Relaxed structures: GeTi3O8

The amount of H in GeTi3O8 was varied, by putting it in place of one O atom (site 1 of 4) in cells of 24 and 12 atoms. In each cell the atoms and the lattice relaxed.

H substituting for O (site 1 of 4) in GeTi3O8 (P2/m), 6.25% H, spin-polarized, relaxed in r2SCAN (VASP):
24
Lattice="-4.5816 -2.9287 -0.0172 4.5816 -2.9287 0.0172 0.0344 -2.9287 9.163" pbc="T T T"
Ge -4.56 -2.929 0.014
O -0.86 -4.382 0.892
O -0.86 -1.476 0.892
O -3.214 -2.929 1.325
O 1.34 -2.929 1.29
Ti -2.325 -4.437 2.195
Ti 2.256 -4.349 2.212
H -1.416 -2.929 3.103
O -1.367 -5.857 3.159
O -3.65 -4.399 3.664
O 0.932 -4.387 3.682
Ti -0.032 -5.857 4.531
Ti 0.148 -2.929 4.711
O -0.887 -4.369 5.453
O 3.695 -4.417 5.471
O 1.422 -5.857 6.033
O 1.439 -2.929 6.022
Ti -2.255 -4.359 6.936
Ti 2.327 -4.427 6.953
O -1.333 -5.857 7.817
O 3.255 -5.857 7.871
O 0.888 -7.329 8.289
O 0.888 -4.386 8.289
Ge 0.003 -5.857 9.134

H substituting for O (site 1 of 4) in GeTi3O8 (P2/m), 6.25% H, spin-polarized, relaxed in PBEsol (Quantum ESPRESSO):
24
Lattice="-4.5794 -2.9183 -0.0207 4.5794 -2.9183 0.0207 0.0414 -2.9183 9.1535" pbc="T T T"
Ge -4.555 -2.918 0.015
O -0.86 -4.365 0.902
O -0.86 -1.471 0.902
O -3.194 -2.918 1.334
O 1.352 -2.918 1.3
Ti -2.326 -4.426 2.198
Ti 2.253 -4.329 2.219
H -1.404 -2.918 3.109
O -1.364 -5.837 3.155
O -3.643 -4.381 3.657
O 0.937 -4.374 3.677
Ti -0.028 -5.837 4.525
Ti 0.15 -2.918 4.708
O -0.884 -4.355 5.442
O 3.695 -4.399 5.463
O 1.424 -5.837 6.022
O 1.438 -2.918 6.01
Ti 2.33 -4.414 6.94
Ti -2.25 -4.341 6.919
O -1.337 -5.837 7.797
O 3.249 -5.837 7.856
O 0.897 -7.303 8.275
O 0.897 -4.37 8.275
Ge 0.002 -5.837 9.119

H substituting for O (site 1 of 4) in GeTi3O8 (P2/m), 12.5% H, relaxed in r2SCAN (VASP):
12
Lattice="0 -2.9201 0 -4.5967 0 -0.0384 -0.0808 0 -9.1765" pbc="T T T"
Ge -0.082 0 -9.168
O -0.939 -1.46 -8.261
O -3.332 0 -7.916
Ti -2.41 -1.46 -7.003
H -1.493 0 -6.087
O -3.714 -1.46 -5.529
Ti -4.521 0 -4.51
O -0.975 -1.46 -3.762
O -3.236 0 -3.182
Ti -2.294 -1.46 -2.213
O -1.36 0 -1.321
O -3.749 -1.46 -0.925

H substituting for O (site 1 of 4) in GeTi3O8 (P2/m), 12.5% H, relaxed in PBEsol (Quantum ESPRESSO):
12
Lattice="0 -2.9111 0 -4.5926 0 -0.0426 -0.0892 0 -9.1633" pbc="T T T"
Ge -0.091 0 -9.154
O -0.946 -1.456 -8.233
O -3.323 0 -7.899
Ti -2.42 -1.456 -6.988
H -1.495 0 -6.075
O -3.718 -1.456 -5.529
Ti -4.52 0 -4.506
O -0.982 -1.456 -3.764
O -3.239 0 -3.186
Ti -2.292 -1.456 -2.22
O -1.368 0 -1.328
O -3.742 -1.456 -0.933
